Relaxed structures: ZrSi

In ZrSi, one Zr atom in 12 was replaced by Mn or In. All runs used one cell of 24 atoms, in which the atoms and the lattice relaxed.

Mn substituting for Zr in ZrSi (Cmcm), 1 in 12, spin-polarized, relaxed in r2SCAN:
{"group": "Imm2", "cell": {"a": 7.484, "b": 11.305, "c": 9.894}, "sites": [["Mn", "2a", 0, 0, 0.7703], ["Si", "2a", 0, 0, 0.0421], ["Si", "2b", 0, 0.5, 0.5462], ["Si", "4c", 0.2479, 0, 0.2023], ["Si", "4d", 0, 0.1668, 0.5457], ["Si", "4d", 0, 0.3331, 0.0485], ["Si", "8e", 0.2455, 0.1636, 0.7043], ["Zr", "2b", 0, 0.5, 0.2693], ["Zr", "4c", 0.2494, 0, 0.4818], ["Zr", "4d", 0, 0.1675, 0.2685], ["Zr", "4d", 0, 0.3357, 0.7706], ["Zr", "8e", 0.2498, 0.333, 0.4801]]}

Mn substituting for Zr in ZrSi (Cmcm), 1 in 12, spin-polarized, relaxed in PBEsol:
{"group": "Imm2", "cell": {"a": 7.44, "b": 11.153, "c": 9.816}, "sites": [["Mn", "2a", 0, 0, 0.7661], ["Si", "2a", 0, 0, 0.0365], ["Si", "2b", 0, 0.5, 0.5462], ["Si", "4c", 0.2468, 0, 0.2021], ["Si", "4d", 0, 0.1657, 0.5455], ["Si", "4d", 0, 0.3339, 0.0492], ["Si", "8e", 0.2434, 0.1611, 0.7059], ["Zr", "2b", 0, 0.5, 0.2706], ["Zr", "4c", 0.2495, 0, 0.4808], ["Zr", "4d", 0, 0.1684, 0.2685], ["Zr", "4d", 0, 0.3354, 0.7711], ["Zr", "8e", 0.2496, 0.3323, 0.4806]]}

Mn substituting for Zr in ZrSi (Cmcm), 1 in 12, spin-polarized, relaxed in HSE06:
{"group": "Imm2", "cell": {"a": 7.463, "b": 11.287, "c": 9.882}, "sites": [["Mn", "2b", 0, 0.5, 0.4767], ["Si", "2a", 0, 0, 0.7045], ["Si", "2b", 0, 0.5, 0.2047], ["Si", "4c", 0.2488, 0.5, 0.0464], ["Si", "4d", 0, 0.1673, 0.2029], ["Si", "4d", 0, 0.3325, 0.7056], ["Si", "8e", 0.247, 0.3349, 0.5462], ["Zr", "2a", 0, 0, 0.9811], ["Zr", "4c", 0.2495, 0.5, 0.7681], ["Zr", "4d", 0, 0.1644, 0.4792], ["Zr", "4d", 0, 0.3331, 0.9812], ["Zr", "8e", 0.2497, 0.1668, 0.7703]]}

In substituting for Zr in ZrSi (Cmcm), 1 in 12, relaxed in r2SCAN:
{"group": "Imm2", "cell": {"a": 7.52, "b": 11.361, "c": 9.987}, "sites": [["In", "2a", 0, 0, 0.7953], ["Si", "2a", 0, 0, 0.0632], ["Si", "2b", 0, 0.5, 0.5459], ["Si", "4c", 0.2471, 0.5, 0.7061], ["Si", "4d", 0, 0.171, 0.5421], ["Si", "4d", 0, 0.3314, 0.0438], ["Si", "8e", 0.249, 0.3311, 0.1981], ["Zr", "2b", 0, 0.5, 0.2658], ["Zr", "4c", 0.2495, 0, 0.4826], ["Zr", "4d", 0, 0.1671, 0.2693], ["Zr", "4d", 0, 0.3349, 0.7693], ["Zr", "8e", 0.249, 0.1644, 0.9778]]}

In substituting for Zr in ZrSi (Cmcm), 1 in 12, relaxed in PBEsol:
{"group": "Imm2", "cell": {"a": 7.491, "b": 11.244, "c": 9.916}, "sites": [["In", "2a", 0, 0, 0.7934], ["Si", "2a", 0, 0, 0.0618], ["Si", "2b", 0, 0.5, 0.545], ["Si", "4c", 0.2472, 0.5, 0.7067], ["Si", "4d", 0, 0.1712, 0.5414], ["Si", "4d", 0, 0.3317, 0.0434], ["Si", "8e", 0.2488, 0.331, 0.1992], ["Zr", "2b", 0, 0.5, 0.2658], ["Zr", "4c", 0.2491, 0, 0.4826], ["Zr", "4d", 0, 0.1668, 0.2693], ["Zr", "4d", 0, 0.3351, 0.7694], ["Zr", "8e", 0.2491, 0.1647, 0.9779]]}

In substituting for Zr in ZrSi (Cmcm), 1 in 12, relaxed in HSE06:
{"group": "Imm2", "cell": {"a": 7.495, "b": 11.324, "c": 9.958}, "sites": [["In", "2a", 0, 0, 0.7943], ["Si", "2a", 0, 0, 0.0629], ["Si", "2b", 0, 0.5, 0.5455], ["Si", "4c", 0.2471, 0.5, 0.7068], ["Si", "4d", 0, 0.1712, 0.5415], ["Si", "4d", 0, 0.3313, 0.0431], ["Si", "8e", 0.2487, 0.3308, 0.1986], ["Zr", "2b", 0, 0.5, 0.2661], ["Zr", "4c", 0.2496, 0, 0.4826], ["Zr", "4d", 0, 0.167, 0.2696], ["Zr", "4d", 0, 0.335, 0.7696], ["Zr", "8e", 0.249, 0.1645, 0.9776]]}
